Relaxed structures: Ga5N2P2As

The amount of Mg in Ga5N2P2As was varied, by putting it in place of one Ga atom (site 4 of 5) in cells of 30 and 10 atoms. In each cell the atoms and the lattice relaxed.

Ga5N2P2As (R3m), relaxed in PBE (VASP):
{"group": "R3m", "cell": {"a": 3.669, "c": 45.425}, "sites": [["As", "3a", 0, 0, 0.8522], ["Ga", "3a", 0, 0, 0.0038], ["Ga", "3a", 0, 0, 0.2098], ["Ga", "3a", 0, 0, 0.3923], ["Ga", "3a", 0, 0, 0.5983], ["Ga", "3a", 0, 0, 0.7979], ["N", "3a", 0, 0, 0.0474], ["N", "3a", 0, 0, 0.2527], ["P", "3a", 0, 0, 0.4451], ["P", "3a", 0, 0, 0.6505]]}

Mg substituting for Ga (site 4 of 5) in Ga5N2P2As (R3m), 6.67% Mg, relaxed in PBE (VASP):
30
Lattice="-5.4621 -3.1535 0.0004 5.4623 -3.1539 -0.0002 1.8199 1.0507 15.3375" pbc="T T T"
P 0.001 -4.22 0.733
P 3.629 -4.197 0.733
P 1.833 -1.044 0.733
Ga 0 -4.183 3.102
Ga -1.801 -1.062 3.102
Ga 1.8 -1.063 3.102
N -0.001 -2.103 3.506
N -3.642 -2.103 3.733
N 3.641 -2.103 3.733
Mg 0 -2.103 5.489
Ga -3.642 -2.103 5.708
Ga 3.64 -2.103 5.707
As -1.79 -3.136 6.881
As 1.79 -3.138 6.881
As -0.001 -0.035 6.881
Ga -1.835 -3.162 9.331
Ga 1.836 -3.164 9.331
Ga 5.461 -3.136 9.331
P 0 -4.193 10.241
P -1.811 -1.057 10.241
P 1.81 -1.057 10.236
Ga 0 -4.203 12.629
Ga -1.819 -1.052 12.629
Ga 1.818 -1.053 12.622
N -3.642 -2.109 13.167
N 0.005 -2.1 13.172
N 3.636 -2.1 13.167
Ga -3.642 -2.112 15.147
Ga 3.633 -2.098 15.147
Ga 0.008 -2.098 15.151

Mg substituting for Ga (site 4 of 5) in Ga5N2P2As (R3m), 20% Mg, relaxed in PBE (VASP):
10
Lattice="1.7904 3.1011 0 -1.7904 3.1011 0 0 -2.0674 15.8427" pbc="T T T"
P 0 2.067 0.725
Ga 0 2.067 3.115
N 0 4.135 3.658
Mg 0 4.135 5.687
As 0 0 7.291
Ga 0 0 9.733
P 0 2.067 10.679
Ga 0 2.067 13.069
N 0 4.135 13.618
Ga 0 4.135 15.6
